Trigonal CdTl4As4Se from first principles

This crystal was derived from CdIn4As4S (R3m) by replacing S by Se, then replacing In by Tl.

We optimised the atoms and lattice with plane-wave PBE, keeping the symmetry. For comparison we relaxed it with the machine-learned potential MACE-MPA-0+D3(BJ).

Computing times, on virtual CPUs of a shared Intel Xeon (Granite Rapids) server
Method | k-points | One run
PBE | 6×6×6 | 3.8 min on 1 CPU
r2SCAN | 6×6×6 | 4 min on 2 CPUs
B3LYP+D3(BJ) | 4×4×4 | 8.5 min on 4 CPUs
MACE-MPA-0+D3(BJ) | n/a | under 1 s on 1 CPU
One run is the wall time to compute the 10-atom cell from scratch, at fixed geometry with those k-points, plus any analysis of its bands, orbitals and charges, which differs between methods.

data_CdTl4As4Se
_symmetry_space_group_name_H-M 'R3m'
_symmetry_Int_Tables_number 160
_cell_length_a 4.487
_cell_length_b 4.487
_cell_length_c 54.665
_cell_angle_alpha 90
_cell_angle_beta 90
_cell_angle_gamma 120
loop_
_atom_site_label
_atom_site_fract_x
_atom_site_fract_y
_atom_site_fract_z
Se1 0 0 0.3493
As1 0 0 0.9507
As2 0 0 0.5503
As3 0 0 0.1496
As4 0 0 0.7492
Cd1 0 0 0.9995
Tl1 0 0 0.6009
Tl2 0 0 0.2003
Tl3 0 0 0.8
Tl4 0 0 0.4003

Cd has 1 As at 2.66 and 3 Se at 2.74 Å.

At 0 K, MACE-MPA-0+D3(BJ) finds no imaginary vibration at the zone centre.

Formation energy (eV/atom): PBE gives −0.013, MACE-MPA-0+D3(BJ) gives 0.038
Volume per atom (Å³): PBE gives 31.78, MACE-MPA-0+D3(BJ) gives 29.76
Bulk modulus (GPa): MACE-MPA-0+D3(BJ) gives 49

It has no band gap in PBE.